Computed properties of Zr6ON3 (R3)

This crystal was derived from Zr3O2 (R-3c) by replacing 75% of the O by N in an ordered pattern.

VASP relaxed the cell in r2SCAN, with PBE PAW potentials (N, O, Zr_sv), a 520 eV cutoff, Gaussian smearing of 0.1 eV. That geometry also served for the hybrid HSE06 (VASP). A copy was also relaxed with PBEsol (VASP).

Computing times, on virtual CPUs of a shared Intel Xeon server
Method | k-points | One run
r2SCAN (VASP) | 7×7×7 | not given
r2SCAN (GPAW) | 7×7×7 | 12 min on 8 CPUs
PBEsol (VASP) | 7×7×7 | not given
MS1 (VASP) | 7×7×7 | not given
HSE06 (VASP) | 6×6×6 | not given
One run is the wall time to compute the 10-atom cell from scratch, at fixed geometry with those k-points, plus any analysis of its bands, orbitals and charges, which differs between methods. HSE06 (VASP) takes its exact exchange from every second k-point along each axis.

HSE06 tends to make a metal's bands too wide and its moments too large, so a GGA is often nearer to measurement. The density of states is a broadened average over interpolated bands, and can be 20% or more from the value at the Fermi level itself.

The crystal is trigonal (R3). Its primitive cell in JSON:
{"lattice_angstrom": [[2.8253, 1.6312, 5.2269], [-2.8253, 1.6312, 5.2269], [0.0, -3.2624, 5.2269]], "species": ["N", "N", "N", "O", "Zr", "Zr", "Zr", "Zr", "Zr", "Zr"], "fractional": [[0.6618, 0.6618, 0.6618], [0.3371, 0.3371, 0.3371], [0.8384, 0.8384, 0.8384], [0.1617, 0.1617, 0.1617], [0.0752, 0.4265, 0.746], [0.9222, 0.5802, 0.2511], [0.746, 0.0752, 0.4265], [0.2511, 0.9222, 0.5802], [0.4265, 0.746, 0.0752], [0.5802, 0.2511, 0.9222]]}

At 0 K, the machine-learned potential MACE-MPA-0 finds no imaginary vibration in a supercell of 80 atoms. Its r2SCAN energy of mixing from Zr3O2 and Zr3N2 in the R-3c structure is −15 meV/atom.

Property | Method and value
Formation energy (eV/atom) | r2SCAN gives −1.817, PBEsol gives −1.791
Volume per atom (Å³) | r2SCAN gives 14.45, PBEsol gives 14.10
Density of states within 0.4 eV of E_F (states/eV per atom) | r2SCAN gives 0.40, HSE06 gives 0.30, PBEsol gives 0.43

It has no band gap in r2SCAN, and the states at the Fermi level are mainly Zr d. It has none in HSE06 either.